Trigonal In2Al3P2Sb3 from first principles

The starting structure is that of AlSb (F-43m), with 2/5 of the Sb replaced by P and 2/5 of the Al replaced by In in one ordered arrangement.

Our DFT code relaxed the cell in r2SCAN, with our DFT code's soft PAW datasets, plane waves to 500 eV, Gaussian smearing of 0.02 eV. A copy was also relaxed with the hybrid HSE06 (our DFT code) and PBEsol (our DFT code).

Computing times, on virtual CPUs of a shared AMD EPYC server
Method | k-points | One run
r2SCAN (our DFT code) | 7×7×7 | 1.8 min on 1 CPU
r2SCAN (VASP) | 7×7×7 | not given
PBEsol (our DFT code) | 7×7×7 | 77 s on 1 CPU
mBEEF (VASP) | 7×7×7 | not given
r2SCAN+SOC (our DFT code) | 7×7×7 | 2.2 min on 2 CPUs
CAM-B3LYP (our DFT code) | 4×4×4 | 2 min on 2 CPUs
HSE06 (our DFT code) | 4×4×4 | 78 s on 2 CPUs
One run is the wall time to compute the 10-atom cell from scratch, at fixed geometry with those k-points, plus any analysis of its bands, orbitals and charges, which differs between methods. Semilocal runs correct the energies, forces and stresses of CAM-B3LYP (our DFT code) and HSE06 (our DFT code) for a coarse k-mesh, and a single run's time leaves them out.

Spin-orbit coupling is left out of the properties listed below, though the crystal holds Sb. The formation energy's elemental references include orthorhombic P. The HSE06 k-mesh is coarse, which can put its gap about 0.05 eV off. A review of the runs doubts the band gap from r2SCAN+SOC (our DFT code), as a threshold in the analysis may have set a very small gap to zero, or decided whether a gap counts as direct.

Trigonal, R3m (No. 160, hexagonal axes), with a = 4.280 Å, c = 52.629 Å
Al 3a (0, 0, 0.5934), 3a (0, 0, 0.8054), 3a (0, 0, 0.4036)
P 3a (0, 0, 0.2481), 3a (0, 0, 0.8503)
In 3a (0, 0, 0.9993), 3a (0, 0, 0.1991)
Sb 3a (0, 0, 0.6438), 3a (0, 0, 0.4543), 3a (0, 0, 0.0527)

Property | Method and value
Band gap (eV) | r2SCAN gives 0.21, HSE06 gives 0.47, PBEsol gives 0.00
Formation energy (eV/atom) | r2SCAN gives −0.301, HSE06 gives −0.295, PBEsol gives −0.148
Volume per atom (Å³) | r2SCAN gives 27.83, HSE06 gives 27.73, PBEsol gives 27.51
Bulk modulus (GPa) | PBEsol gives 57

The r2SCAN gap is so narrow that the bands may be crossed or inverted. CAM-B3LYP typically makes a semiconductor's gap 2.5 eV too wide. The hybrid CAM-B3LYP in our DFT code disagrees on the band gap, giving 2.91 eV.

At 0 K, r2SCAN finds no imaginary vibration at the zone centre.